Computed properties of V3In (P63/mmc)

V3In was modelled from V3Sn (P63/mmc) by replacing Sn by In.

Method
Structure relaxed by r2SCAN in our DFT code. Also run on that structure: RPA@r2SCAN (VASP). Relaxed separately: the hybrid HSE06 (our DFT code) and PBEsol (GPAW).

Computing times, on virtual CPUs of a shared Intel Xeon server
Method | k-points | One run
r2SCAN (our DFT code) | 7×7×8 | 65 s on 1 CPU
r2SCAN (VASP) | 7×7×8 | not given
PBEsol (GPAW) | 7×7×8 | not given
r2SCAN+rVV10 (our DFT code) | 7×7×8 | 40 s on 1 CPU
HSE06 (our DFT code) | 6×6×7 | 88 s on 4 CPUs
HISS (our DFT code) | 6×6×7 | 86 s on 4 CPUs
RPA@r2SCAN (VASP) | n/a | not given
One run is the wall time to compute the 8-atom cell from scratch, at fixed geometry with those k-points, plus any analysis of its bands, orbitals and charges, which differs between methods. The RPA's time for a cell covers about twenty starts of its program, on the primitive cell and several k-meshes, which count as one run.

A machine-learned potential finds that this structure, once disturbed, distorts and gains at least 58 meV per atom. The RPA's numerical error is about 5 meV per atom in a crystal with a clear gap and 15 in one without, or at times three times that, so it doesn't resolve smaller differences. HSE06 tends to make a metal's bands too wide and its moments too large, so a GGA is often nearer to measurement. The density of states is a broadened average over interpolated bands, and can be 20% or more from the value at the Fermi level itself. A review of the runs doubts the density of states, as the average over energy may be far from the value at the Fermi level itself, and can even change the other way.

Structure
The crystal is hexagonal, P63/mmc (No. 194), with a = 5.669 Å, c = 4.441 Å. Its sites are V 6h (0.1492, 0.2983, 1/4); In 2d (2/3, 1/3, 1/4).

Properties
Formation energy (eV/atom): r2SCAN gives 0.089, HSE06 gives 0.066, PBEsol gives 0.109, RPA@r2SCAN gives 0.083
Volume per atom (Å³): r2SCAN gives 15.45, HSE06 gives 15.34, PBEsol gives 15.12
Density of states at E_F (states/eV per atom): r2SCAN gives 1.27, HSE06 gives 0.74, PBEsol gives 1.53

It has no band gap in r2SCAN, and the states at the Fermi level are mainly V d. It has none in HSE06 or HISS either.

Stability
At 0 K, LDA in our DFT code finds it unstable, with imaginary vibration at the zone centre (down to 109i cm⁻¹). In r2SCAN it is unstable against its elements.